Relaxed structures: Mo2PtSe6

In Mo2PtSe6, every Pt atom was replaced by Ti, Ge, Hf or W. Each began in the structure of Mo2PtSe6, and the atoms and the lattice relaxed within its symmetry.

Mo2TiSe6 (C2/m), relaxed in r2SCAN+rVV10 (VASP):
{"group": "C2/m", "cell": {"a": 14.427, "b": 3.376, "c": 8.614, "beta": 112.21}, "sites": [["Mo", "4i", 0.1829, 0.5, 0.8716], ["Se", "4i", 0.0189, 0.5, 0.2981], ["Se", "4i", 0.1313, 0, 0.0409], ["Se", "4i", 0.1911, 0, 0.6471], ["Ti", "2c", 0, 0, 0.5]]}

Mo2TiSe6 (C2/m), relaxed in rev-vdW-DF2 (VASP):
{"group": "C2/m", "cell": {"a": 14.251, "b": 3.365, "c": 8.561, "beta": 112.13}, "sites": [["Mo", "4i", 0.1813, 0.5, 0.8678], ["Se", "4i", 0.0221, 0.5, 0.2978], ["Se", "4i", 0.1299, 0, 0.0422], ["Se", "4i", 0.1936, 0, 0.6439], ["Ti", "2c", 0, 0, 0.5]]}

Mo2GeSe6 (C2/m), relaxed in rev-vdW-DF2 (VASP):
{"group": "C2/m", "cell": {"a": 14.33, "b": 3.363, "c": 8.795, "beta": 111.31}, "sites": [["Ge", "2c", 0, 0, 0.5], ["Mo", "4i", 0.1832, 0.5, 0.8781], ["Se", "4i", 0.0129, 0.5, 0.2905], ["Se", "4i", 0.1296, 0, 0.046], ["Se", "4i", 0.1893, 0, 0.6544]]}

Mo2HfSe6 (C2/m), unstable to distortion according to a learned potential, relaxed in rev-vdW-DF2 (VASP):
{"group": "C2/m", "cell": {"a": 14.352, "b": 3.432, "c": 8.689, "beta": 111.53}, "sites": [["Hf", "2c", 0, 0, 0.5], ["Mo", "4i", 0.1833, 0.5, 0.8712], ["Se", "4i", 0.0213, 0.5, 0.2877], ["Se", "4i", 0.1302, 0, 0.0384], ["Se", "4i", 0.1988, 0, 0.6535]]}

Mo2WSe6 (C2/m), unstable to distortion according to a learned potential, relaxed in rev-vdW-DF2 (VASP):
{"group": "C2/m", "cell": {"a": 14.252, "b": 3.329, "c": 8.743, "beta": 111.55}, "sites": [["Mo", "4i", 0.1841, 0.5, 0.8793], ["Se", "4i", 0.0177, 0.5, 0.2935], ["Se", "4i", 0.1293, 0, 0.0462], ["Se", "4i", 0.1905, 0, 0.6464], ["W", "2c", 0, 0, 0.5]]}

Mo2GeSe6 (C2/m), held on the lattice of Mo2PtSe6, relaxed in r2SCAN+rVV10 (VASP):
{"group": "C2/m", "cell": {"a": 14.311, "b": 3.409, "c": 8.619, "beta": 109.68}, "sites": [["Ge", "2c", 0, 0, 0.5], ["Mo", "4i", 0.1842, 0.5, 0.8782], ["Se", "4i", 0.0112, 0.5, 0.2911], ["Se", "4i", 0.1305, 0, 0.0468], ["Se", "4i", 0.1874, 0, 0.6502]]}

Mo2GeSe6 (C2/m), held on the lattice of Mo2PtSe6, relaxed in rev-vdW-DF2 (VASP):
{"group": "C2/m", "cell": {"a": 14.035, "b": 3.408, "c": 8.582, "beta": 108.34}, "sites": [["Ge", "2c", 0, 0, 0.5], ["Mo", "4i", 0.1838, 0.5, 0.8779], ["Se", "4i", 0.0126, 0.5, 0.2862], ["Se", "4i", 0.1278, 0, 0.0497], ["Se", "4i", 0.191, 0, 0.6499]]}
